Crystal record: Zr3Ti3GaBi2 (P-62m)

This crystal was derived from Zr3Ti3GaSb2 (P-62m) by replacing Sb by Bi.

How was it computed?
Structure relaxed by r2SCAN in the program VASP. Also run on that structure: TM (VASP). Relaxed separately: PBEsol (VASP) and the machine-learned potential MACE-MPA-0.

Computing times, on virtual CPUs of a shared Intel Xeon server
Method | k-points | One run
r2SCAN (VASP) | 6×6×9 | not given
PBEsol (VASP) | 6×6×9 | not given
rSCAN (VASP) | 6×6×9 | not given
TM (VASP) | 6×6×9 | not given
MACE-MPA-0 | n/a | under 1 s on 1 CPU
PBEsol+DMFT (w2dynamics) | 8×6×6 | 9.3 min on 8 CPUs
One run is the wall time to compute the 9-atom cell from scratch, at fixed geometry with those k-points, plus any analysis of its bands, orbitals and charges, which differs between methods. DMFT's k-points and times are for primitive cells, which can have fewer atoms, and one run covers its bands and all the iterations of its loop.

Optical values are for the mean permittivity over polarisations, from direct transitions, broadened by 0.1 eV or more, and lack excitons, local fields and phonons. They have a k-mesh of their own (8×8×12), which can leave them a few per cent off. In tests on known crystals, the index and extinction at 193 nm were typically 0.1 off, and at times 0.6. TM is Tao and Mo's meta-GGA, which comes from an expansion of the density matrix. The density of states is a broadened average over interpolated bands, and can be 20% or more from the value at the Fermi level itself.

Where are the atoms?
{"space_group": "P-62m (No. 189)", "abc_angstrom": [7.347, 7.347, 3.995], "angles": [90, 90, 120], "sites": [["Ti", "3g", 0, 0.774, 0.5], ["Ga", "1a", 0, 0, 0], ["Zr", "3f", 0, 0.3899, 0], ["Bi", "2d", 0.3333, 0.6667, 0.5]]}

What is known of its stability?
At 0 K, MACE-MPA-0 finds no imaginary vibration in a supercell of 18 atoms.

What does the calculation predict?
Property | r2SCAN | PBEsol | MACE-MPA-0 | TM
Formation energy (eV/atom) | −0.507 | −0.475 | −0.388 | n/a
Volume per atom (Å³) | 20.75 | 20.16 | 20.75 | n/a
Reflectance at 589 nm (%) | 49.5 | 44.3 | n/a | 45.2
Refractive index at 589 nm | 2.81 | 3.06 | n/a | 2.93
Extinction coefficient at 193 nm | 2.77 | 2.97 | n/a | 2.87
Bulk modulus (GPa) | n/a | n/a | 115 | n/a
Density of states within 0.4 eV of E_F (states/eV per atom) | 0.46 | 0.57 | n/a | 0.55

It has no band gap in r2SCAN, and the states at the Fermi level are mainly Ti d and Zr d. Dynamical mean-field theory (PBEsol+DMFT in w2dynamics; U = 3.7 eV and J = 0.57 eV on Ti d) describes the paramagnet at 600 K. Such results depend on U and J. The paramagnet is a Fermi liquid. It has a mass enhancement of 1.1 and no large unscreened d moment.